Relaxed structures: MoSeTe

In MoSeTe, one Se atom in 8 was replaced by P, S or As. All runs used one cell of 24 atoms, in which the atoms and the lattice relaxed.

P substituting for Se in MoSeTe (P63mc), 1 in 8, relaxed in PBE+D3(BJ) (VASP):
{"group": "P3m1", "cell": {"a": 6.785, "c": 12.899}, "sites": [["Mo", "1a", 0, 0, 0.2551], ["Mo", "1c", "2/3", "1/3", 0.7613], ["Mo", "3d", 0.0006, 0.5003, 0.254], ["Mo", "3d", 0.1643, 0.3286, 0.7613], ["P", "1a", 0, 0, 0.8727], ["Se", "1c", "2/3", "1/3", 0.3788], ["Se", "3d", 0.0011, 0.5006, 0.8843], ["Se", "3d", 0.167, 0.3341, 0.3794], ["Te", "1a", 0, 0, 0.6134], ["Te", "1c", "2/3", "1/3", 0.1095], ["Te", "3d", 0.1654, 0.3307, 0.1085], ["Te", "3d", 0.5006, 0.0011, 0.6156]]}

S substituting for Se in MoSeTe (P63mc), 1 in 8, relaxed in PBE+D3(BJ) (VASP):
{"group": "P3m1", "cell": {"a": 6.754, "c": 13.134}, "sites": [["Mo", "1a", 0, 0, 0.2567], ["Mo", "1c", "2/3", "1/3", 0.7582], ["Mo", "3d", 0.0002, 0.5001, 0.2561], ["Mo", "3d", 0.1642, 0.3285, 0.7581], ["S", "1a", 0, 0, 0.8695], ["Se", "1c", "2/3", "1/3", 0.3797], ["Se", "3d", 0.0003, 0.5002, 0.8814], ["Se", "3d", 0.1669, 0.3338, 0.3798], ["Te", "1a", 0, 0, 0.612], ["Te", "1c", "2/3", "1/3", 0.1131], ["Te", "3d", 0.0005, 0.5002, 0.6154], ["Te", "3d", 0.1662, 0.3323, 0.1128]]}

As substituting for Se in MoSeTe (P63mc), 1 in 8, relaxed in PBE+D3(BJ) (VASP):
{"group": "P3m1", "cell": {"a": 6.799, "c": 12.907}, "sites": [["As", "1a", 0, 0, 0.8832], ["Mo", "1a", 0, 0, 0.2547], ["Mo", "1c", "2/3", "1/3", 0.7602], ["Mo", "3d", 0.0004, 0.5002, 0.2541], ["Mo", "3d", 0.1667, 0.3334, 0.7599], ["Se", "1c", "2/3", "1/3", 0.3786], ["Se", "3d", 0.0007, 0.5004, 0.8831], ["Se", "3d", 0.1669, 0.3337, 0.3791], ["Te", "1a", 0, 0, 0.6154], ["Te", "1c", "2/3", "1/3", 0.1095], ["Te", "3d", 0.1658, 0.3315, 0.109], ["Te", "3d", 0.5007, 0.0013, 0.6143]]}
